Orthorhombic Mn3Ga2Si from first principles

This crystal was built from Mn3Al2Ge (Cmmm) by replacing Ge by Si, then replacing Al by Ga.

Structure relaxed by r2SCAN in our DFT code. Relaxed separately: the hybrid HSEsol (our DFT code) and PBEsol (our DFT code).

Computing times, on virtual CPUs of a shared AMD EPYC server
Method | k-points | One run
r2SCAN (our DFT code) | 11×11×11 | 3 min on 1 CPU
PBEsol (our DFT code) | 11×11×11 | 1.8 min on 1 CPU
OFR2 (VASP) | 11×11×11 | not given
r2SCAN+rVV10 (our DFT code) | 11×11×11 | 95 s on 1 CPU
HSEsol (our DFT code) | 9×9×9 | 54 s on 16 CPUs
PBEsol+DMFT (w2dynamics) | 10×10×10 | not given
One run is the wall time to compute the 6-atom cell from scratch, at fixed geometry with those k-points, plus any analysis of its bands, orbitals and charges, which differs between methods. DMFT's k-points and times are for primitive cells, which can have fewer atoms, and one run covers its bands and all the iterations of its loop.

r2SCAN tends to overstate a metal's moments. The formation energy's elemental references include antiferromagnetic fcc Mn. HSEsol tends to make a metal's bands too wide and its moments too large, so a GGA is often nearer to measurement. HSEsol is HSE06's screened hybrid on PBEsol in place of PBE. The density of states is a broadened average over interpolated bands, and can be 20% or more from the value at the Fermi level itself. Bulk Mn3Ga2Si was computed with parallel spins. At its relaxed geometry under PBEsol, the lower of two antiparallel starts ends about 20 meV per magnetic atom higher, and no other order was tried. That test may not hold for r2SCAN, which finds much larger moments.

The crystal is orthorhombic (Cmmm). Its primitive cell in extended XYZ format, in Å:
6
Lattice="1.8772 -5.6055 0 1.8772 5.6055 0 0 0 3.6636" pbc="T T T"
Ga 1.877 -3.742 1.832
Ga 1.877 3.742 1.832
Mn 0 0 0
Mn 1.877 -1.823 0
Mn 1.877 1.823 0
Si 1.877 0 1.832

Property | r2SCAN | HSEsol | PBEsol
Formation energy (eV/atom) | −0.187 | n/a | −0.187
Spin moment per atom (μB) | 1.31 | 1.87 | 1.07
Volume per atom (Å³) | 12.85 | n/a | 12.22
Bulk modulus (GPa) | 128 | n/a | 166
Density of states at E_F (states/eV per atom) | 0.42 | 0.43 | 0.56
Shear modulus (GPa) | 77 | n/a | 76

It has no band gap in r2SCAN, and the states at the Fermi level are mainly Mn d. It has none in HSEsol either. The machine-learned potential MACE-MPA-0 has no result, as it relaxes the parent to another structure. Dynamical mean-field theory (PBEsol+DMFT in w2dynamics; U = 6 eV and J = 0.76 eV on Mn d) describes the paramagnet at 600 K. Such results depend on U and J. The paramagnet is a bad metal, in which d electrons of Mn scatter too strongly to form quasiparticles, so it has no mass enhancement. It has unscreened d moments of up to 2.4 μB.

At 0 K, PBEsol finds no imaginary vibration at the zone centre.